Computed properties of LiRuP (P-62m)

This crystal was derived from ScRuP (P-62m) by replacing Sc by Li.

The geometry is from PBEsol (VASP, 520 eV cutoff) under symmetry constraints. Values from the machine-learned potential PET-OMat-S and PBE (Quantum ESPRESSO) follow a separate relaxation.

Computing times, on virtual CPUs of a shared server
Method | k-points | One run
PBEsol (VASP) | 6×6×10 | not given
PBE (Quantum ESPRESSO) | 6×6×10 | 3 min on 8 CPUs
r2SCAN (VASP) | 6×6×10 | not given
PET-OMat-S | n/a | under 1 s on 1 CPU
One run is the wall time to compute the 9-atom cell from scratch, at fixed geometry with those k-points, plus any analysis of its bands, orbitals and charges, which differs between methods.

The density of states is a broadened average over interpolated bands, and can be 20% or more from the value at the Fermi level itself. The formation energy's elemental references include orthorhombic P.

The crystal is hexagonal (P-62m). Its primitive cell in fractional coordinates:
a, b, c = 6.291, 6.291, 3.245 Å; α, β, γ = 90°, 90°, 120°
P 0.6667 0.3333 0
P 0.3333 0.6667 0
P 0 0 0.5
Li 0.3914 0.3914 0.5
Li 0.6086 0 0.5
Li 0 0.6086 0.5
Ru 0 0.2701 0
Ru 0.2701 0 0
Ru 0.7299 0.7299 0

Property | PBEsol | PET-OMat-S | PBE
Formation energy (eV/atom) | −0.646 | −0.620 | −0.631
Volume per atom (Å³) | 12.36 | 12.75 | 12.77
Bulk modulus (GPa) | 156 | 135 | n/a
Density of states at E_F (states/eV per atom) | 0.29 | n/a | 0.28
Shear modulus (GPa) | 77 | 70 | n/a
Debye temperature from elasticity (K) | 505 | 484 | n/a
Highest phonon at Γ (cm⁻¹) | 520 | 496 | n/a

It has no band gap in PBEsol, and the states at the Fermi level are mainly Ru d.

At 0 K, PBEsol finds no imaginary vibration at the zone centre.